Relaxed structures: Mg2SnSiO6

A uniaxial stress strained Mg2SnSiO6 along [0001]. Positive strain is tensile. The atoms and the rest of the lattice relaxed, so that the only stress is the imposed one.

Mg2SnSiO6 (R3), -3% uniaxial strain along [0001], relaxed in PBEsol (VASP):
{"group": "R3", "cell": {"a": 5.069, "c": 13.215}, "sites": [["Mg", "3a", 0, 0, 0.357], ["Mg", "3a", 0, 0, 0.6365], ["O", "9b", 0.0115, 0.385, 0.5814], ["O", "9b", 0.0602, 0.6812, 0.4236], ["Si", "3a", 0, 0, 0.8474], ["Sn", "3a", 0, 0, 0.1442]]}

Mg2SnSiO6 (R3), -1.5% uniaxial strain along [0001], relaxed in PBEsol (VASP):
{"group": "R3", "cell": {"a": 5.055, "c": 13.42}, "sites": [["Mg", "3a", 0, 0, 0.3566], ["Mg", "3a", 0, 0, 0.6376], ["O", "9b", 0.0118, 0.3845, 0.5806], ["O", "9b", 0.0595, 0.6806, 0.4238], ["Si", "3a", 0, 0, 0.8469], ["Sn", "3a", 0, 0, 0.1455]]}

Mg2SnSiO6 (R3), +1.5% uniaxial strain along [0001], relaxed in PBEsol (VASP):
{"group": "R3", "cell": {"a": 5.032, "c": 13.828}, "sites": [["Mg", "3a", 0, 0, 0.3607], ["Mg", "3a", 0, 0, 0.6436], ["O", "9b", 0.0127, 0.7247, 0.2424], ["O", "9b", 0.0501, 0.3458, 0.7541], ["Si", "3a", 0, 0, 0.1541], ["Sn", "3a", 0, 0, 0.8522]]}

Mg2SnSiO6 (R3), +3% uniaxial strain along [0001], relaxed in PBEsol (VASP):
{"group": "R3", "cell": {"a": 5.021, "c": 14.033}, "sites": [["Mg", "3a", 0, 0, 0.3601], ["Mg", "3a", 0, 0, 0.6435], ["O", "9b", 0.012, 0.7239, 0.2421], ["O", "9b", 0.0496, 0.3462, 0.7548], ["Si", "3a", 0, 0, 0.1546], ["Sn", "3a", 0, 0, 0.8511]]}

Mg2SnSiO6 (R3), +3% uniaxial strain along [0001], other dimensions held, relaxed in PBEsol (VASP):
{"group": "R3", "cell": {"a": 5.043, "c": 14.033}, "sites": [["Mg", "3a", 0, 0, 0.3572], ["Mg", "3a", 0, 0, 0.6397], ["O", "9b", 0.013, 0.3833, 0.5784], ["O", "9b", 0.057, 0.6777, 0.4245], ["Si", "3a", 0, 0, 0.8453], ["Sn", "3a", 0, 0, 0.1491]]}
